Hf3CN2 (P-62m)

This crystal was modelled from Nb3CN2 (P-62m; itself made from NbN by substitution) by replacing Nb by Hf.

Method
Structure relaxed by r2SCAN in our DFT code. Relaxed separately: PBEsol (our DFT code).

Computing times, on virtual CPUs of a shared AMD EPYC server
Method | k-points | One run
r2SCAN (our DFT code) | 9×9×13 | 61 s on 1 CPU
PBEsol (our DFT code) | 9×9×13 | 37 s on 1 CPU
TM (VASP) | 9×9×13 | not given
r2SCAN+D3(BJ)-ATM (our DFT code) | 9×9×13 | 40 s on 1 CPU
HSE06 (our DFT code) | 7×7×11 | 44 s on 6 CPUs
HISS (our DFT code) | 7×7×11 | 42 s on 6 CPUs
One run is the wall time to compute the 6-atom cell from scratch, at fixed geometry with those k-points, plus any analysis of its bands, orbitals and charges, which differs between methods.

The formation energy's elemental references include diamond-cubic C. The plasma energy is the unscreened one, from the bands' slopes on the Fermi surface, which was sampled on a fine grid of its own, and not on the k-mesh. It is not the plasmon's energy, which is shifted by transitions between bands. Among metals that have been measured, Drude fits to optical data mostly come within 10% of such values for simple and noble metals. They are up to about 40% lower for transition metals and their compounds, and lower still for strongly correlated ones. The mean over directions is a root mean square. Spin-orbit coupling can matter with Hf: in tests on metals with 5d elements, it lowered the plasma energy by 5% typically and 17% at most. The product ρλ of resistivity and mean free path follows from the Fermi surface alone, which was sampled on a fine grid of its own, and not on the k-mesh. It assumes one mean free path λ for all electrons, and gives neither ρ nor λ by itself. The smaller it is, the less resistivity a thin film's or wire's surfaces add. As a guide to real films it is rough: among metals that have been measured, fits to resistivity against thickness match it for some, and are larger for most, at times tenfold. The mean over directions is a harmonic one, and can be far from the value in any one direction: here the values in the basal plane and along c differ by a factor of up to 2.1. Spin-orbit coupling can matter with Hf: in tests on W and Pt, it raised ρλ by 10 to 25%.

Properties
Formation energy (eV/atom): r2SCAN gives −1.111, PBEsol gives −1.071
Volume per atom (Å³): r2SCAN gives 12.28, PBEsol gives 12.07
Drude plasma energy (mean over directions), in eV: r2SCAN gives 4.60, PBEsol gives 4.64
Resistivity times mean free path, ρλ (mean over directions), in 10⁻¹⁶ Ω m²: r2SCAN gives 9.9, PBEsol gives 9.4

It has no band gap in r2SCAN, and the states at the Fermi level are mainly Hf d. It has none in HSE06 or HISS either.

Stability
At 0 K, r2SCAN finds an imaginary vibration in a supercell of 120 atoms, which may only come from too few k-points, though PBEsol finds no imaginary vibration in a supercell of 120 atoms.

Structure
The crystal is hexagonal (P-62m). Its primitive cell in extended XYZ format, in Å:
6
Lattice="5.4326 0 0 -2.7163 4.7048 0 0 0 2.8817" pbc="T T T"
C 0 0 0
N 2.716 1.568 0
N 0 3.137 0
Hf 3.622 0 1.441
Hf -1.811 3.137 1.441
Hf 0.905 1.568 1.441